Tetragonal Sb2Sr2ZnFe2O8 from first principles

This crystal was modelled from Bi2Sr2CaCu2O8 (I4/mmm) by replacing Bi by Sb, then replacing Cu by Fe, then replacing Ca by Zn.

The geometry is from PBE+D3(BJ) (420 eV cutoff) under symmetry constraints. Single-point runs followed with r2SCAN+rVV10.

Computing times, on virtual CPUs of a shared Intel Xeon (Granite Rapids) server
Method | k-points | One run
PBE+D3(BJ) | 8×8×8 | 2.8 min on 2 CPUs
r2SCAN+rVV10 | 8×8×8 | 2.6 min on 4 CPUs
One run is the wall time to compute the 15-atom cell from scratch, at fixed geometry with those k-points, plus any analysis of its bands, orbitals and charges, which differs between methods.

A machine-learned potential finds that this structure, once disturbed, distorts and gains at least 143 meV per atom. The density of states is a broadened average over interpolated bands, and can be 20% or more from the value at the Fermi level itself. The orbitals' densities at the program's own Fermi level add up to more than the PBE+D3(BJ) density of states. Two such values in three are over 10% too low, and some by half. PBE+D3(BJ) often misses the gap of magnetic compounds like this one. The spins were started parallel, and another order may lie lower. A review of the runs doubts the density of states, as the average over energy may be far from the value at the Fermi level itself, and can even change the other way.

The crystal is tetragonal (I4/mmm). Its primitive cell in extended XYZ format, in Å:
15
Lattice="0 -3.6612 0 -3.6612 0 0 1.8306 -1.8306 -15.0663" pbc="T T T"
O -1.831 -1.831 -9.146
O 0 -1.831 -1.429
O -1.831 -3.661 -13.637
O 0 -3.661 -5.92
O -1.831 -1.831 -4.043
O 0 -3.661 -11.023
O -1.831 -3.661 -1.429
O 0 -1.831 -13.637
Zn 0 0 0
Fe 0 -3.661 -13.854
Fe -1.831 -1.831 -1.212
Sr 0 -3.661 -3.387
Sr -1.831 -1.831 -11.679
Sb -1.831 -1.831 -6.036
Sb 0 -3.661 -9.031

Property | Method and value
Formation energy (eV/atom) | PBE+D3(BJ) gives −1.556
Spin moment per atom (μB) | PBE+D3(BJ) gives 0.38, r2SCAN+rVV10 gives 0.45
Volume per atom (Å³) | PBE+D3(BJ) gives 13.46
Density of states within 0.4 eV of E_F (states/eV per atom) | PBE+D3(BJ) gives 0.30, r2SCAN+rVV10 gives 0.20

It has no band gap in PBE+D3(BJ), and the states at the Fermi level are mainly Fe d.